Relaxed structures: MoReS3Te

Hydrostatic pressure was applied to MoReS3Te. The atoms and the lattice relaxed at each pressure.

MoReS3Te (P3m1), at 0.5 GPa, spin-polarized, relaxed in PBE+D3(BJ) (VASP):
{"group": "P3m1", "cell": {"a": 3.279, "c": 12.141}, "sites": [["Mo", "1a", 0, 0, 0.7691], ["Re", "1b", "1/3", "2/3", 0.2433], ["S", "1a", 0, 0, 0.1228], ["S", "1a", 0, 0, 0.3637], ["S", "1b", "1/3", "2/3", 0.8914], ["Te", "1b", "1/3", "2/3", 0.6097]]}

MoReS3Te (P3m1), at 1 GPa, spin-polarized, relaxed in PBE+D3(BJ) (VASP):
{"group": "P3m1", "cell": {"a": 3.271, "c": 12.078}, "sites": [["Mo", "1a", 0, 0, 0.7692], ["Re", "1b", "1/3", "2/3", 0.2433], ["S", "1a", 0, 0, 0.1218], ["S", "1a", 0, 0, 0.3646], ["S", "1b", "1/3", "2/3", 0.8923], ["Te", "1b", "1/3", "2/3", 0.6088]]}

MoReS3Te (P3m1), at 1.5 GPa, spin-polarized, relaxed in PBE+D3(BJ) (VASP):
{"group": "P3m1", "cell": {"a": 3.263, "c": 12.024}, "sites": [["Mo", "1a", 0, 0, 0.7693], ["Re", "1b", "1/3", "2/3", 0.2432], ["S", "1a", 0, 0, 0.1209], ["S", "1a", 0, 0, 0.3656], ["S", "1b", "1/3", "2/3", 0.893], ["Te", "1b", "1/3", "2/3", 0.608]]}

MoReS3Te (P3m1), at 2 GPa, spin-polarized, relaxed in PBE+D3(BJ) (VASP):
{"group": "P3m1", "cell": {"a": 3.255, "c": 11.976}, "sites": [["Mo", "1a", 0, 0, 0.7694], ["Re", "1b", "1/3", "2/3", 0.2432], ["S", "1a", 0, 0, 0.12], ["S", "1a", 0, 0, 0.3664], ["S", "1b", "1/3", "2/3", 0.8938], ["Te", "1b", "1/3", "2/3", 0.6073]]}
